Sn5Ge2Si3 (Imm2)

The starting structure is that of Si (Fd-3m), with 1/2 of the Si replaced by Sn and 1/5 of the Si replaced by Ge in one ordered arrangement.

How was it computed?
r2SCAN: meta-GGA DFT (our DFT code), gave the structure
PBEsol: plane-wave DFT (our DFT code), relaxed for itself
PET-MAD-S 1.6: machine-learned potential, relaxed for itself

Computing times, on virtual CPUs of a shared AMD EPYC server
Method | k-points | One run
r2SCAN (our DFT code) | 7×7×7 | 3 min on 1 CPU
r2SCAN (VASP) | 7×7×7 | not given
PBEsol (our DFT code) | 7×7×7 | 96 s on 1 CPU
rSCAN (VASP) | 7×7×7 | not given
HSE06 (our DFT code) | 7×7×7 | 68 s on 16 CPUs
PET-MAD-S 1.6 | n/a | under 1 s on 1 CPU
One run is the wall time to compute the 10-atom cell from scratch, at fixed geometry with those k-points, plus any analysis of its bands, orbitals and charges, which differs between methods.

The hardness isn't simulated, but is estimated as 0.151 times the shear modulus, by Teter's empirical rule. In tests on known covalent crystals, that was typically within 20% of the measured hardness, and at times 50% off. It leaves out the hardening of real samples by alloying, dopants and other defects.

Where are the atoms?
The crystal is orthorhombic, Imm2 (No. 44), with a = 4.252 Å, b = 4.276 Å, c = 30.468 Å. Its sites are Si 2b (1/2, 0, 0.4459), 2a (0, 0, 0.9056), 2a (0, 0, 0.4865); Ge 2b (1/2, 0, 0.2605), 2a (0, 0, 0.3051); Sn 2b (0, 1/2, 0.1512), 2a (0, 0, 0.0940), 2a (0, 0, 0.7097), 2b (0, 1/2, 0.3560), 2b (1/2, 0, 0.0355).

What does the calculation predict?
Property | Method and value
Formation energy (eV/atom) | r2SCAN gives 0.131, PBEsol gives 0.115, PET-MAD-S 1.6 gives 0.119
Volume per atom (Å³) | r2SCAN gives 27.70, PBEsol gives 27.43, PET-MAD-S 1.6 gives 27.82
Bulk modulus (GPa) | PBEsol gives 56, PET-MAD-S 1.6 gives 55
Vickers hardness estimate (GPa) | PBEsol gives 4.2, PET-MAD-S 1.6 gives 4.2

It has no band gap in r2SCAN. It has none in HSE06 either.

What is known of its stability?
At 0 K, PET-MAD-S 1.6 finds no imaginary vibration in a supercell of 40 atoms. In r2SCAN it is unstable against its elements.